Relaxed structures: Hg2Zn3S2Te3

One point defect at a time was put into Hg2Zn3S2Te3: S vacancy (next to 1 Hg and 3 Zn); S vacancy (next to 4 Hg). The perfect cell has 30 atoms. Its lattice was held, and the atoms relaxed.

A neutral S vacancy (next to 1 Hg and 3 Zn) in Hg2Zn3S2Te3 (Cm), 30-atom cell, relaxed in PBEsol (VASP):
29
Lattice="6.3403 -3.6606 -0.0006 6.3404 3.6607 -0.0003 -2.1147 1.2209 17.4087" pbc="T T T"
Hg 10.296 1.374 1.206
Hg 2.013 1.095 1.471
Hg 6.395 1.365 1.471
Te 4.25 0.027 2.681
Te 8.44 -0.038 2.681
Te 6.115 3.788 2.705
Zn 4.268 -0.048 5.283
Zn 8.513 -0.017 5.283
Zn 6.397 3.625 5.282
Te 6.396 -1.255 6.226
Te 4.282 2.405 6.226
Te 8.505 2.408 6.246
Zn 6.384 -1.228 8.829
Zn 4.252 2.402 8.829
Zn 8.594 2.356 8.861
Te 2.154 1.161 9.771
Te 6.409 1.211 9.771
Te 10.675 1.155 9.869
Zn 6.413 0.342 12.214
Zn 2.908 1.591 12.214
Zn 10.374 1.329 12.503
S 8.492 -0.084 13.08
S 4.316 0.004 13.08
Hg 5.539 4.121 14.425
Hg 4.178 0.007 15.996
Hg 8.42 0.034 15.996
S 8.273 2.542 16.145
S 6.304 -1.292 16.361
S 4.268 2.503 16.361

A neutral S vacancy (next to 4 Hg) in Hg2Zn3S2Te3 (Cm), 30-atom cell, spin-polarized, relaxed in PBEsol (VASP):
29
Lattice="6.3403 -3.6606 -0.0006 6.3404 3.6607 -0.0003 -2.1147 1.2209 17.4087" pbc="T T T"
Hg 2.108 1.226 2.183
Hg 6.333 1.222 2.183
Te 5.926 -3.422 2.576
Te 4.219 -0.468 2.584
Te 8.855 0.241 2.584
Zn -0.056 0.032 5.2
Zn 4.218 -0.044 5.204
Zn 8.488 0.03 5.204
Te 2.07 -1.195 6.174
Te 6.365 -1.196 6.178
Te 4.218 2.407 6.178
Zn 2.101 -1.213 8.804
Zn 6.349 -1.215 8.811
Zn 4.227 2.43 8.812
Te 4.223 -2.438 9.75
Te 2.114 1.218 9.779
Te 6.342 1.221 9.779
Zn 4.235 -2.445 12.409
Zn 2.105 1.226 12.424
Zn 6.331 1.224 12.424
S 0.002 -0.001 13.049
S 4.215 -0.006 13.043
S 8.453 0.013 13.043
Hg 4.609 0.204 15.53
Hg 2.128 3.228 15.53
Hg -0.308 0.178 15.565
S 6.35 -1.221 16.652
S 4.233 2.432 16.652
Hg 2.107 -1.217 16.949
